Computed properties of K5AuI4 (I4/mmm)

This crystal was built from Cs5AuBr4 (I4/mmm) by replacing Br by I, then replacing Cs by K.

Method
The geometry is from r2SCAN (our DFT code, 500 eV cutoff) under symmetry constraints. Values from PBEsol (our DFT code) and the machine-learned potential PET-MAD-S 1.6+D3(BJ) follow a separate relaxation.

Computing times, on virtual CPUs of a shared AMD EPYC server
Method | k-points | One run
r2SCAN (our DFT code) | 5×5×5 | 86 s on 1 CPU
PBEsol (our DFT code) | 5×5×5 | 46 s on 1 CPU
r2SCAN+D3(BJ) (our DFT code) | 5×5×5 | 41 s on 1 CPU
TASK (VASP) | 5×5×5 | not given
HISS (our DFT code) | 3×3×3 | 52 s on 2 CPUs
HSE06 (our DFT code) | 3×3×3 | 44 s on 2 CPUs
PET-MAD-S 1.6+D3(BJ) | n/a | under 1 s on 1 CPU
One run is the wall time to compute the 10-atom cell from scratch, at fixed geometry with those k-points, plus any analysis of its bands, orbitals and charges, which differs between methods.

Spin-orbit coupling is left out of the properties listed below, though the crystal holds I. The formation energy's elemental references include the I2 molecule.

Structure
The crystal is tetragonal (I4/mmm). Its primitive cell in extended XYZ format, in Å:
10
Lattice="0 -4.9696 0 -4.9696 0 0 2.4848 -2.4848 -17.5365" pbc="T T T"
I -2.485 -2.485 -14.067
I 0 -4.97 -3.47
I -2.485 -2.485 -6.975
I 0 -4.97 -10.562
K 0 0 0
K -2.485 -2.485 -10.526
K 0 -4.97 -7.011
K -2.485 -2.485 -3.397
K 0 -4.97 -14.14
Au -2.485 -2.485 0

Properties
Method | Band gap (eV) | Formation energy (eV/atom) | Volume per atom (Å³) | Bulk modulus (GPa)
r2SCAN | 3.37 | −1.503 | 43.31 | n/a
PBEsol | 3.05 | −1.302 | 41.83 | 12
PET-MAD-S 1.6+D3(BJ) | n/a | −1.566 | 41.47 | 13

In r2SCAN the gap is indirect; the valence edge is mainly Au s; the conduction edge is mainly K s. TASK in the program VASP disagrees on the band gap, giving 5.21 eV. Local-orbital LDA in the program SIESTA disagrees on the volume per atom, giving 38.21 Å³.

Stability
At 0 K, r2SCAN finds a vibration that is very soft or unstable, though local-orbital LDA in the program SIESTA finds no imaginary vibration at the zone centre.